YPt2Ge (Pnma)

The starting structure is a calculated one, made by putting other elements into a structure from the Materials Project or the Crystallography Open Database and relaxing it with the learned potential PET-OMat.

Our DFT code relaxed the cell in r2SCAN, with our DFT code's soft PAW datasets, plane waves to 500 eV, Gaussian smearing of 0.1 eV. That geometry also served for the hybrid HSE06 (our DFT code). A copy was also relaxed with PBEsol (our DFT code).

Computing times, on virtual CPUs of a shared AMD EPYC server
Method | k-points | One run
r2SCAN (our DFT code) | 4×4×6 | 60 s on 2 CPUs
r2SCAN (VASP) | 4×4×6 | not given
PBEsol (our DFT code) | 4×4×6 | 81 s on 1 CPU
MS-PBEl (VASP) | 4×4×6 | not given
r2SCAN+SOC (our DFT code) | 4×4×6 | 2.4 min on 4 CPUs
HSE06 (our DFT code) | 4×4×6 | 76 s on 8 CPUs
HISS (our DFT code) | 4×4×6 | 89 s on 8 CPUs
One run is the wall time to compute the 16-atom cell from scratch, at fixed geometry with those k-points, plus any analysis of its bands, orbitals and charges, which differs between methods.

HSE06 tends to make a metal's bands too wide and its moments too large, so a GGA is often nearer to measurement. The density of states is a broadened average over interpolated bands, and can be 20% or more from the value at the Fermi level itself.

The crystal is orthorhombic (Pnma). Its primitive cell in extended XYZ format, in Å:
16
Lattice="7.3538 0 0 0 7.0528 0 0 0 5.6214" pbc="T T T"
Ge 6.476 5.29 2.024
Ge 0.878 1.763 3.597
Ge 4.554 1.763 4.835
Ge 2.799 5.29 0.787
Y 3.869 5.29 3.614
Y 3.484 1.763 2.008
Y 7.161 1.763 0.803
Y 0.192 5.29 4.818
Pt 5.053 3.887 0.461
Pt 2.301 3.166 5.161
Pt 5.978 3.166 3.271
Pt 1.376 3.887 2.35
Pt 1.376 6.692 2.35
Pt 5.978 0.361 3.271
Pt 2.301 0.361 5.161
Pt 5.053 6.692 0.461

Property | Method and value
Formation energy (eV/atom) | r2SCAN gives −1.110, PBEsol gives −1.054
Volume per atom (Å³) | r2SCAN gives 18.22, PBEsol gives 17.81
Bulk modulus (GPa) | PBEsol gives 156
Density of states within 0.4 eV of E_F (states/eV per atom) | r2SCAN gives 0.34, HSE06 gives 0.28, PBEsol gives 0.37
Shear modulus (GPa) | PBEsol gives 57
Debye temperature from elasticity (K) | PBEsol gives 269

It has no band gap in r2SCAN. It has none in HSE06 or HISS either.

At 0 K, PBEsol finds no imaginary vibration at the zone centre.